Crystal record: Ba2CaF6 (P-3m1)

The starting structure is that of BaF2 (Fm-3m), with 1/3 of the Ba replaced by Ca in one ordered arrangement.

Method
We optimised the atoms and lattice with plane-wave PBEsol in Quantum ESPRESSO, keeping the symmetry. We then ran the hybrid HSE06@PBE (GPAW) on the result. For comparison we relaxed it with the machine-learned potential PET-MAD-S 1.6.

Computing times, on virtual CPUs of a shared server
Method | k-points | One run
PBEsol (Quantum ESPRESSO) | 8×8×3 | 3.8 min on 2 CPUs
HSE06@PBE (GPAW) | 4×4×2 | not given
PET-MAD-S 1.6 | n/a | under 1 s on 1 CPU
One run is the wall time to compute the 9-atom cell from scratch, at fixed geometry with those k-points, plus any analysis of its bands, orbitals and charges, which differs between methods.

Structure
data_Ba2CaF6
_symmetry_space_group_name_H-M 'P-3m1'
_symmetry_Int_Tables_number 164
_cell_length_a 4.208
_cell_length_b 4.208
_cell_length_c 10.181
_cell_angle_alpha 90
_cell_angle_beta 90
_cell_angle_gamma 120
loop_
_atom_site_label
_atom_site_fract_x
_atom_site_fract_y
_atom_site_fract_z
F1 0 0 0.2234
F2 0.6667 0.3333 0.0621
F3 0.3333 0.6667 0.4136
Ca1 0 0 0
Ba1 0.6667 0.3333 0.3195

Ba has 8 F at 2.61 to 2.72 Å; Ca has 8 F at 2.27 to 2.51 Å.

Properties
Property | Method and value
Band gap (eV) | PBEsol gives 6.42, HSE06@PBE gives 8.58
Formation energy (eV/atom) | PBEsol gives −3.913, PET-MAD-S 1.6 gives −4.193
Volume per atom (Å³) | PBEsol gives 17.35, PET-MAD-S 1.6 gives 17.69
Bulk modulus (GPa) | PBEsol gives 66, PET-MAD-S 1.6 gives 65
Harmonic-mean electron mass (m_e) | PBEsol gives 0.500
Shear modulus (GPa) | PBEsol gives 24, PET-MAD-S 1.6 gives 25

In PBEsol the gap is indirect; the valence edge is mainly F p; the conduction edge is mainly F s and Ba s.

Stability
At 0 K, PBEsol finds no imaginary vibration at the zone centre.